Tetragonal Hf3Pt3Ge2C from first principles

Hf3Pt3Ge2C was built from Ti3Pt3Ge2Si (I-4m2; itself made from TiPtGe by substitution) by replacing Si by C, then replacing Ti by Hf.

Method
We optimised the atoms and lattice with plane-wave r2SCAN in our DFT code, keeping the symmetry. For comparison we relaxed it with the hybrid HSE06 (our DFT code), PBEsol (our DFT code) and the machine-learned potential PET-OMAD-S.

Computing times, on virtual CPUs of a shared AMD EPYC server
Method | k-points | One run
r2SCAN (our DFT code) | 6×6×6 | 76 s on 1 CPU
r2SCAN (VASP) | 6×6×6 | not given
PBEsol (our DFT code) | 6×6×6 | 54 s on 1 CPU
r2SCAN+rVV10 (VASP) | 6×6×6 | not given
mBEEF (VASP) | 6×6×6 | not given
PBEsol0 (our DFT code) | 4×4×4 | 83 s on 2 CPUs
HSE06 (our DFT code) | 4×4×4 | 88 s on 2 CPUs
PET-OMAD-S | n/a | under 1 s on 1 CPU
One run is the wall time to compute the 9-atom cell from scratch, at fixed geometry with those k-points, plus any analysis of its bands, orbitals and charges, which differs between methods. Semilocal runs correct the energies, forces and stresses of PBEsol0 (our DFT code) and HSE06 (our DFT code) for a coarse k-mesh, and a single run's time leaves them out.

Spin-orbit coupling is left out of the properties listed below, though the crystal holds Pt. The formation energy's elemental references include diamond-cubic C. The HSE06 k-mesh is coarse, which can put its gap about 0.1 eV off.

Structure
The crystal is tetragonal (I-4m2). Its primitive cell in fractional coordinates:
a, b, c = 4.342, 4.342, 9.274 Å; α, β, γ = 103.54°, 76.46°, 90°
C 0 0 0
Hf 0.8419 0.1581 0.3163
Hf 0.1581 0.8419 0.6837
Hf 0.5 0.5 0
Ge 0.6675 0.3325 0.6651
Ge 0.3325 0.6675 0.3349
Pt 0.0792 0.4208 0.8415
Pt 0.4208 0.0792 0.1585
Pt 0.75 0.75 0.5

Properties
Band gap (eV): r2SCAN gives 0.00, HSE06 gives 0.26, PBEsol gives 0.00
Formation energy (eV/atom): r2SCAN gives −0.541, HSE06 gives −0.573, PBEsol gives −0.446, PET-OMAD-S gives −0.445
Volume per atom (Å³): r2SCAN gives 18.33, HSE06 gives 18.25, PBEsol gives 18.06, PET-OMAD-S gives 18.03
Bulk modulus (GPa): PBEsol gives 166
Shear modulus (GPa): PBEsol gives 31
Debye temperature from elasticity (K): PBEsol gives 198

It has no band gap in r2SCAN.

Stability
At 0 K, r2SCAN finds no imaginary vibration at the zone centre, though PET-OMAD-S finds it unstable against strain.